Computed properties of Hf3VAlSi3 (Pm)

Hf3VAlSi3 was built from Hf3TiAlSi3 (Pm; itself made from HfSi by substitution) by replacing Ti by V.

Method
VASP relaxed the cell in PBEsol, with PBE PAW potentials (Al, Si, V_sv, Hf_pv), a 500 eV cutoff, Gaussian smearing of 0.1 eV. A copy was also relaxed with the machine-learned potential PET-OMAD-S.

Computing times, on virtual CPUs of a shared server
Method | k-points | One run
PBEsol (VASP) | 7×10×6 | 4.3 min on 2 CPUs
SCAN (VASP) | 7×10×6 | 3.8 min on 8 CPUs
PET-OMAD-S | n/a | under 1 s on 1 CPU
One run is the wall time to compute the 8-atom cell from scratch, at fixed geometry with those k-points, plus any analysis of its bands, orbitals and charges, which differs between methods.

The density of states is a broadened average over interpolated bands, and can be 20% or more from the value at the Fermi level itself.

Structure
The crystal is monoclinic (Pm). Its primitive cell in POSCAR format:
Hf3VAlSi3
1.0
5.1993 0 -0.066
0 3.7198 0
-0.0873 0 6.7203
Al Si V Hf
1 3 1 3
Direct
0.351 0 0.9382
0.867 0.5 0.5472
0.1546 0 0.4743
0.6291 0.5 0.0384
0.3864 0.5 0.6638
0.6292 0 0.3321
0.8602 0 0.8222
0.1225 0.5 0.1839

Properties
Property | Method and value
Formation energy (eV/atom) | PBEsol gives −0.645, PET-OMAD-S gives −0.642
Volume per atom (Å³) | PBEsol gives 16.24, PET-OMAD-S gives 16.27
Bulk modulus (GPa) | PET-OMAD-S gives 143
Density of states at E_F (states/eV per atom) | PBEsol gives 0.33

It has no band gap in PBEsol, and the states at the Fermi level are mainly V d and Hf d.

Stability
At 0 K, PET-OMAD-S finds no imaginary vibration in a supercell of 64 atoms.